Crystal record: WRuIr2 (Amm2)

The starting structure is a calculated one from the Open Quantum Materials Database.

Structure relaxed by r2SCAN in our DFT code. Relaxed separately: the hybrid HSE06 (our DFT code) and PBEsol (our DFT code).

Computing times, on virtual CPUs of a shared AMD EPYC server
Method | k-points | One run
r2SCAN (our DFT code) | 9×8×8 | 88 s on 1 CPU
PBEsol (our DFT code) | 9×8×8 | 89 s on 1 CPU
TM (VASP) | 9×8×8 | not given
r2SCAN+SOC (our DFT code) | 9×8×8 | 2.5 min on 2 CPUs
HSE06 (our DFT code) | 7×7×7 | 56 s on 8 CPUs
HSE03+SOC (our DFT code) | 7×7×7 | 3.8 min on 16 CPUs
PBEsol+DMFT (w2dynamics) | 8×8×8 | not given
One run is the wall time to compute the 8-atom cell from scratch, at fixed geometry with those k-points, plus any analysis of its bands, orbitals and charges, which differs between methods. DMFT's k-points and times are for primitive cells, which can have fewer atoms, and one run covers its bands and all the iterations of its loop.

The resistivity is only the part that phonons cause in a perfect, ordered crystal, by the Boltzmann equation with harmonic phonons and no thermal expansion. In tests, half of 74 compounds measured 1.1 to 2 times r2SCAN's value, or 1.2 to 2.1 times PBEsol's, in part from their defects. A quarter measured more, carbides often several times as much, and a few about a third less than was computed. Spin-orbit coupling is left out, and can matter with Ir or W: in tests with Ta, W, Re, Ir and Pt, leaving it out put the resistivity 4 to 36% low. The mean over directions is the inverse of the mean conductivity, and is near a polycrystal's value. HSE06 tends to make a metal's bands too wide and its moments too large, so a GGA is often nearer to measurement.

The crystal is orthorhombic (Amm2). Its primitive cell in POSCAR format:
WRuIr2
1.0
4.3751 0 0
0 2.7499 4.7467
0 -2.7499 4.7467
Ru W Ir
2 2 4
Direct
0 0.0008 0.4998
0 0.4998 0.0008
0 0.9994 0.9994
0.5 0.6678 0.6678
0 0.4991 0.4991
0.5 0.1669 0.1669
0.5 0.1658 0.6647
0.5 0.6647 0.1658

Property | Method and value
Formation energy (eV/atom) | r2SCAN gives −0.341, HSE06 gives −0.409, PBEsol gives −0.337
Volume per atom (Å³) | r2SCAN gives 14.28, HSE06 gives 14.07, PBEsol gives 14.12
Resistivity from phonons at 300 K (mean over directions), in μΩ cm | r2SCAN gives 12.4, PBEsol gives 12.0
Bulk modulus (GPa) | PBEsol gives 376

It has no band gap in r2SCAN, and the states at the Fermi level are mainly Ir d and Ru d. It has none in HSE06 or HSE03+SOC either. Dynamical mean-field theory (PBEsol+DMFT in w2dynamics; U = 4.7 eV and J = 0.62 eV on Ru d) describes the paramagnet at 600 K. Such results depend on U and J. The paramagnet is a Fermi liquid. It has a mass enhancement of 1.1 and no large unscreened d moment.

At 0 K, r2SCAN finds no imaginary vibration in a supercell of 96 atoms.